SrMg2P2O8 (R-3)

SrMg2P2O8 was built from BaMg2P2O8 (R-3) by replacing Ba by Sr.

Structure relaxed by r2SCAN in our DFT code. Also run on that structure: the hybrid HSE06 (VASP). Relaxed separately: PBEsol (our DFT code) and the machine-learned potential SevenNet-0.

Computing times, on virtual CPUs of a shared AMD EPYC server
Method | k-points | One run
r2SCAN (our DFT code) | 6×6×6 | 40 s on 1 CPU
PBEsol (our DFT code) | 6×6×6 | 25 s on 1 CPU
r2SCAN+D4 (our DFT code) | 6×6×6 | 27 s on 1 CPU
MGGAC (VASP) | 6×6×6 | not given
B3LYP (our DFT code) | 4×4×4 | 73 s on 1 CPU
HSE06 (VASP) | 4×4×4 | not given
HSE06+BSE (VASP) | 5×5×5 | not given
SevenNet-0 | n/a | under 1 s on 1 CPU
One run is the wall time to compute the 13-atom cell from scratch, at fixed geometry with those k-points, plus any analysis of its bands, orbitals and charges, which differs between methods. The time of a method with +BSE in its name includes its semilocal bands and screening, but not the run whose gap it borrows.

The formation energy's elemental references include orthorhombic P.

data_SrMg2P2O8
_symmetry_space_group_name_H-M 'R-3'
_symmetry_Int_Tables_number 148
_cell_length_a 4.823
_cell_length_b 4.823
_cell_length_c 21.783
_cell_angle_alpha 90
_cell_angle_beta 90
_cell_angle_gamma 120
loop_
_atom_site_label
_atom_site_fract_x
_atom_site_fract_y
_atom_site_fract_z
O1 0 0 0.3524
O2 0.0207 0.3711 0.2211
Mg1 0 0 0.1723
P1 0 0 0.4216
Sr1 0 0 0

Mg has 6 O at 2.04 to 2.08 Å; P has 4 O at 1.51 to 1.56 Å.

At 0 K, r2SCAN finds no imaginary vibration at the zone centre.

Band gap (eV): r2SCAN gives 6.37, HSE06 gives 7.43, PBEsol gives 5.41
Formation energy (eV/atom): r2SCAN gives −2.937, PBEsol gives −2.765, SevenNet-0 gives −2.734
Volume per atom (Å³): r2SCAN gives 11.25, PBEsol gives 11.21, SevenNet-0 gives 11.83
Mean static permittivity: r2SCAN gives 10.8, PBEsol gives 13.1
Bulk modulus (GPa): PBEsol gives 75, SevenNet-0 gives 66
Harmonic-mean electron mass (m_e): r2SCAN gives 0.437, PBEsol gives 0.430
Mean electronic permittivity: r2SCAN gives 2.73, PBEsol gives 2.93
Shear modulus (GPa): PBEsol gives 52, SevenNet-0 gives 44
Debye temperature from elasticity (K): PBEsol gives 551, SevenNet-0 gives 511

In r2SCAN the gap is direct; the valence edge is mainly O p. Excitons were added by the Bethe-Salpeter equation (HSE06+BSE, in VASP), on PBEsol bands moved rigidly to the gap of HSE06. In tests, such excitons' binding energies lay up to 35% above those of published calculations. The ions are held still. In a polar crystal their screening weakens the real binding, at times severalfold if it is well under 1 eV. The equation's k-mesh and limited bands can put its refractive index 5% off, or 10% near the absorption edge. HSE06's gap is often 1 to 3 eV too narrow in a wide-gap crystal, and about 1 eV in a thin film, which puts the excitons too low by as much, and an index up to 15% too high. In HSE06+BSE, the lowest direct exciton's binding energy is 0.80 eV and the mean refractive index at 589 nm is 1.72. The binding energy counts from the smallest direct gap, and that exciton is dark or weak.